Relaxed structures: MgCdCl4

In MgCdCl4, every Cd atom was replaced by Ca or Zn. Each began in the structure of MgCdCl4, and the atoms and the lattice relaxed within its symmetry.

MgZnCl4 (P2/m), held on the lattice of MgCdCl4, relaxed in PBE+D3(BJ) (VASP):
{"group": "P2/m", "cell": {"a": 6.23, "b": 3.727, "c": 6.506, "beta": 110.15}, "sites": [["Cl", "2m", 0.2261, 0, 0.7439], ["Cl", "2n", 0.2259, 0.5, 0.237], ["Mg", "1f", 0, 0.5, 0.5], ["Zn", "1a", 0, 0, 0]]}
